Triclinic SrPtSbAs from first principles

SrPtSbAs was built from BaPtAs2 (Cmcm) by replacing Ba by Sr, then replacing 50% of the As by Sb in an ordered pattern, then rearranging the Sb and As atoms into a pattern of space group P-1.

VASP relaxed the cell in PBEsol, with PBE PAW potentials (As, Sr_sv, Sb, Pt), a 450 eV cutoff, Gaussian smearing of 0.1 eV. A copy was also relaxed with the machine-learned potential PET-OMAD-S.

Computing times, on virtual CPUs of a shared AMD EPYC server
Method | k-points | One run
PBEsol (VASP) | 5×5×4 | 3.8 min on 8 CPUs
r2SCAN (VASP) | 5×5×4 | 6.4 min on 8 CPUs
PET-OMAD-S | n/a | under 1 s on 1 CPU
One run is the wall time to compute the 16-atom cell from scratch, at fixed geometry with those k-points, plus any analysis of its bands, orbitals and charges, which differs between methods.

The density of states is a broadened average over interpolated bands, and can be 20% or more from the value at the Fermi level itself. The k-mesh alone can make changes of about 3% in the density of states, so its trend here is hardly resolved.

Property | PBEsol | PET-OMAD-S
Formation energy (eV/atom) | −0.786 | −0.769
Volume per atom (Å³) | 23.99 | 23.94
Bulk modulus (GPa) | n/a | 74
Density of states within 0.4 eV of E_F (states/eV per atom) | 0.35 | n/a

It has no band gap in PBEsol.

At 0 K, PET-OMAD-S finds no imaginary vibration in a supercell of 64 atoms.

The crystal is triclinic (P-1). Its primitive cell in extended XYZ format, in Å:
16
Lattice="4.6254 0.0243 4.827 -4.5795 0.0128 4.7841 2.29 -8.673 -0.0221" pbc="T T T"
Sb -2.219 -0.533 5.883
Sb 4.555 -7.989 3.707
Sb 0.031 -4.342 5.985
Sb 2.304 -4.179 3.604
As 2.377 -0.599 6.144
As -0.041 -7.922 3.446
As 4.616 -4.285 6.015
As -2.28 -4.236 3.574
Sr 2.221 -6.747 1.169
Sr 2.394 -6.721 6.084
Sr 0.115 -1.775 8.42
Sr -0.058 -1.8 3.506
Pt -2.343 -3.152 5.881
Pt 2.378 -3.074 6.091
Pt 4.679 -5.37 3.709
Pt -0.042 -5.448 3.499